Relaxed structures: Ni

Films of Ni with (111) faces were cut to different thicknesses. Each has the bulk's composition, and bare surfaces. The in-plane lattice was held at the bulk's, and all atoms relaxed.

The (111) surface of Ni (Fm-3m), 16.2 Å film, spin-polarized, relaxed in PBE (VASP):
8
Lattice="2.4879 0 0 -1.244 2.1546 0 0 0 27.2133" pbc="T T F"
Ni 1.244 0.718 6.526
Ni 0 1.436 8.53
Ni 0 0 10.558
Ni 1.244 0.718 12.59
Ni 0 1.436 14.623
Ni 0 0 16.655
Ni 1.244 0.718 18.683
Ni 0 1.436 20.687

The (111) surface of Ni (Fm-3m), 22.3 Å film, spin-polarized, relaxed in PBE (VASP):
11
Lattice="2.4879 0 0 -1.244 2.1546 0 0 0 33.3047" pbc="T T F"
Ni 1.244 0.718 6.525
Ni 0 1.436 8.528
Ni 0 0 10.556
Ni 1.244 0.718 12.588
Ni 0 1.436 14.621
Ni 0 0 16.652
Ni 1.244 0.718 18.684
Ni 0 1.436 20.717
Ni 0 0 22.748
Ni 1.244 0.718 24.776
Ni 0 1.436 26.78
